Crystal record: Zn3Cu2O4Cl2 (I4/mmm)

This crystal was derived from Ca3Cu2O4Cl2 (I4/mmm) by replacing Ca by Zn.

How was it computed?
We optimised the atoms and lattice with plane-wave r2SCAN+D3(BJ) in VASP, keeping the symmetry. For comparison we relaxed it with rev-vdW-DF2 (VASP).

Computing times, on virtual CPUs of a shared Intel Xeon server
Method | k-points | One run
r2SCAN+D3(BJ) (VASP) | 8×8×8 | 3.3 min on 8 CPUs
rev-vdW-DF2 (VASP) | 8×8×8 | 2 min on 6 CPUs
One run is the wall time to compute the 11-atom cell from scratch, at fixed geometry with those k-points, plus any analysis of its bands, orbitals and charges, which differs between methods.

A machine-learned potential finds that this structure, once disturbed, distorts and gains at least 213 meV per atom. The density of states is a broadened average over interpolated bands, and can be 20% or more from the value at the Fermi level itself.

Where are the atoms?
The crystal is tetragonal (I4/mmm). Its primitive cell in POSCAR format:
Zn3Cu2O4Cl2
1.0
0 -3.8064 0
-3.8064 0 0
1.9032 -1.9032 -9.0089
O Cl Zn Cu
4 2 3 2
Direct
0.4213 0.0787 0.1574
0.9213 0.5787 0.1574
0.0787 0.4213 0.8426
0.5787 0.9213 0.8426
0.2866 0.7134 0.4268
0.7134 0.2866 0.5732
0 0 0
0.1527 0.8473 0.6947
0.8473 0.1527 0.3053
0.4275 0.5725 0.1451
0.5725 0.4275 0.8549

What does the calculation predict?
Formation energy (eV/atom): r2SCAN+D3(BJ) gives −0.852, rev-vdW-DF2 gives −0.800
Volume per atom (Å³): r2SCAN+D3(BJ) gives 11.87, rev-vdW-DF2 gives 12.21
Density of states within 0.4 eV of E_F (states/eV per atom): r2SCAN+D3(BJ) gives 0.15, rev-vdW-DF2 gives 0.17

It has no band gap in r2SCAN+D3(BJ), and the states at the Fermi level are mainly Cu d and O p.